Computed properties of MgCd5Hg2Se8 (Cm)

MgCd5Hg2Se8 was derived from Cd3ZnSe4 (R3m; itself made from CdSe by substitution) by replacing Zn by Hg, then replacing 16.7% of the Cd by Mg in an ordered pattern.

HSE06: hybrid DFT (our DFT code), gave the structure
r2SCAN: meta-GGA DFT (our DFT code), relaxed for itself

Computing times, on virtual CPUs of a shared AMD EPYC server
Method | k-points | One run
HSE06 (our DFT code) | 6×4×6 | 2.2 min on 16 CPUs
r2SCAN (our DFT code) | 6×4×6 | 2.5 min on 4 CPUs
One run is the wall time to compute the 16-atom cell from scratch, at fixed geometry with those k-points, plus any analysis of its bands, orbitals and charges, which differs between methods.

Spin-orbit coupling is left out of the properties listed below, though the crystal holds Hg.

Method | Band gap (eV) | Formation energy (eV/atom) | Volume per atom (Å³)
HSE06 | 1.02 | −0.732 | 28.77
r2SCAN | 0.58 | −0.720 | 28.69

In HSE06 the gap is direct in this ordered cell. PBEsol in our DFT code disagrees on the band gap, giving 0.12 eV. Local-orbital WC in the program SIESTA disagrees on the band gap, giving 0.24 eV. The hybrid DD-r2SCANH in our DFT code has no result, as it needs a permittivity, and no sound one was reached.

At 0 K, the machine-learned potential PET-OMAD-S finds no imaginary vibration in a supercell of 32 atoms.

data_MgCd5Hg2Se8
_symmetry_space_group_name_H-M 'Cm'
_symmetry_Int_Tables_number 8
_cell_length_a 28.372
_cell_length_b 4.34
_cell_length_c 7.507
_cell_angle_alpha 90
_cell_angle_beta 95.01
_cell_angle_gamma 90
loop_
_atom_site_label
_atom_site_fract_x
_atom_site_fract_y
_atom_site_fract_z
Hg1 0.3769 0 0.1243
Hg2 0.8759 0 0.6264
Se1 0.4715 0 0.1506
Se2 0.9703 0 0.6635
Se3 0.8445 0 0.2809
Se4 0.3431 0 0.7813
Se5 0.7177 0 0.907
Se6 0.2187 0 0.405
Se7 0.091 0 0.0306
Se8 0.5939 0 0.531
Mg1 0.9994 0 0.001
Cd1 0.4998 0 0.4993
Cd2 0.7503 0 0.2497
Cd3 0.2489 0 0.75
Cd4 0.6236 0 0.8768
Cd5 0.1246 0 0.3727